Crystal record: CdAg6Cl8 (Fm-3m)

This crystal was modelled from MgAg6Cl8 (Fm-3m; itself made from Na6MgCl8 by substitution) by replacing Mg by Cd.

How was it computed?
The geometry is from PBEsol (VASP, 450 eV cutoff) under symmetry constraints. Single-point runs followed with the hybrid HSE06@PBE (GPAW). Values from the machine-learned potential PET-OMat-S follow a separate relaxation.

Computing times, on virtual CPUs of a shared server
Method | k-points | One run
PBEsol (VASP) | 4×4×4 | not given
HSE06@PBE (GPAW) | 2×2×2 | 1.9 min on 4 CPUs
PET-OMat-S | n/a | under 1 s on 1 CPU
One run is the wall time to compute the 15-atom cell from scratch, at fixed geometry with those k-points, plus any analysis of its bands, orbitals and charges, which differs between methods.

Where are the atoms?
The crystal is cubic (Fm-3m). Its primitive cell in extended XYZ format, in Å:
15
Lattice="-3.8478 5.4416 3.8478 0 0 7.6956 3.8478 5.4416 3.8478" pbc="T T T"
Cd 0 0 0
Cl 0 8.162 11.543
Cl 0 2.721 3.848
Cl -1.991 5.442 5.705
Cl 1.991 5.442 9.686
Cl 1.991 5.442 5.705
Cl -1.991 5.442 9.686
Cl 0 8.257 7.696
Cl 0 2.626 7.696
Ag 1.924 2.721 5.772
Ag -1.924 2.721 1.924
Ag -1.924 2.721 5.772
Ag 1.924 2.721 1.924
Ag 0 0 3.848
Ag 0 5.442 3.848

What does the calculation predict?
Property | Method and value
Band gap (eV) | PBEsol gives 0.91, HSE06@PBE gives 2.54
Formation energy (eV/atom) | PBEsol gives −0.560, PET-OMat-S gives −0.715
Volume per atom (Å³) | PBEsol gives 21.48, PET-OMat-S gives 23.46
Bulk modulus (GPa) | PET-OMat-S gives 34
Harmonic-mean electron mass (m_e) | PBEsol gives 0.267

In PBEsol the gap is direct; the valence edge is mainly Ag d and Cl p; the conduction edge is mainly Ag s and Cl s. The tight-binding model GFN1-xTB disagrees on the harmonic-mean electron mass, giving 0.762 m_e.

What is known of its stability?
At 0 K, PET-OMat-S finds no imaginary vibration at the zone centre.